Computed properties of Au4Cu2Li2Zn (C2/m)

This crystal was modelled from Au4Cu2Zn3 (C2/m) by replacing 66.7% of the Zn by Li in an ordered pattern.

The DFT code relaxed the cell in r2SCAN, with the DFT code's soft PAW datasets, plane waves to 500 eV, Gaussian smearing of 0.1 eV. A copy was also relaxed with PBEsol and the machine-learned potential PET-OMAD-S.

Computing times, on virtual CPUs of a shared AMD EPYC server
Method | k-points | One run
r2SCAN | 9×9×6 | 2.3 min on 1 CPU
PBEsol | 9×9×6 | 87 s on 1 CPU
r2SCAN+SOC | 9×9×6 | 1.8 min on 4 CPUs
HSE06 | 9×9×6 | 68 s on 12 CPUs
PET-OMAD-S | n/a | under 1 s on 1 CPU
One run is the wall time to compute the 9-atom cell from scratch, at fixed geometry with those k-points, plus any analysis of its bands, orbitals and charges, which differs between methods.

r2SCAN: This metal's shear constants change too much with the k-mesh or smearing to give. The density of states is a broadened average over interpolated bands, and can be 20% or more from the value at the Fermi level itself.

Monoclinic, C2/m (No. 12), with a = 11.818 Å, b = 3.917 Å, c = 6.101 Å, β = 109.2°
Cu 4i (0.6659, 0, 0.004)
Zn 2a (0, 0, 0)
Li 4i (0.1166, 0, 0.664)
Au 4i (0.2276, 0, 0.310), 4i (0.5465, 0, 0.319)

At 0 K, PBEsol finds no imaginary vibration at the zone centre. Its r2SCAN energy of mixing from Au4Cu2Zn3 and Au4Cu2Li3 in the C2/m structure is −10 meV/atom.

Property | Method and value
Formation energy (eV/atom) | r2SCAN gives −0.282, PBEsol gives −0.272, PET-OMAD-S gives −0.274
Volume per atom (Å³) | r2SCAN gives 14.82, PBEsol gives 14.47, PET-OMAD-S gives 14.43
Bulk modulus (GPa) | r2SCAN gives 104, PBEsol gives 114, PET-OMAD-S gives 111
Density of states within 0.4 eV of E_F (states/eV per atom) | r2SCAN gives 0.26, PBEsol gives 0.27
Shear modulus (GPa) | PBEsol gives 32, PET-OMAD-S gives 34
Debye temperature from elasticity (K) | PBEsol gives 220, PET-OMAD-S gives 226

It has no band gap in r2SCAN. It has none in HSE06 either.